Relaxed structures: Al3P2As

One point defect at a time was put into Al3P2As: P-on-Al antisite (next to 4 P); Cu interstitial. The perfect cell has 24 atoms. Its lattice was held, and the atoms relaxed.

A neutral P-on-Al antisite (next to 4 P) in Al3P2As (P3m1), 24-atom cell, relaxed in PBE (Quantum ESPRESSO):
{"group": "P3m1", "cell": {"a": 7.892, "c": 9.667}, "sites": [["Al", "1b", "1/3", "2/3", 0.3391], ["Al", "1c", "2/3", "1/3", 0.9956], ["Al", "3d", 0.1665, 0.333, 0.9911], ["Al", "3d", 0.3344, 0.1672, 0.3426], ["Al", "3d", 0.5011, 0.0022, 0.6649], ["As", "1b", "1/3", "2/3", 0.0822], ["As", "3d", 0.3312, 0.1656, 0.0853], ["P", "1a", 0, 0, 0.4279], ["P", "1a", 0, 0, 0.6694], ["P", "1c", "2/3", "1/3", 0.748], ["P", "3d", 0.0004, 0.5002, 0.419], ["P", "3d", 0.1694, 0.3387, 0.743]]}

A neutral Cu interstitial in Al3P2As (P3m1), 24-atom cell, spin-polarized, relaxed in PBE (Quantum ESPRESSO):
{"group": "P3m1", "cell": {"a": 7.892, "c": 9.667}, "sites": [["Al", "1a", 0, 0, 0.9946], ["Al", "1b", "1/3", "2/3", 0.6626], ["Al", "1c", "2/3", "1/3", 0.3313], ["Al", "3d", 0.0001, 0.5001, 0.9886], ["Al", "3d", 0.1686, 0.3371, 0.3352], ["Al", "3d", 0.3371, 0.1686, 0.6657], ["As", "1c", "2/3", "1/3", 0.077], ["As", "3d", 0.1674, 0.3348, 0.0803], ["Cu", "1a", 0, 0, 0.4957], ["P", "1a", 0, 0, 0.7461], ["P", "1b", "1/3", "2/3", 0.4169], ["P", "3d", 0.0015, 0.5008, 0.7426], ["P", "3d", 0.3353, 0.1676, 0.4159]]}
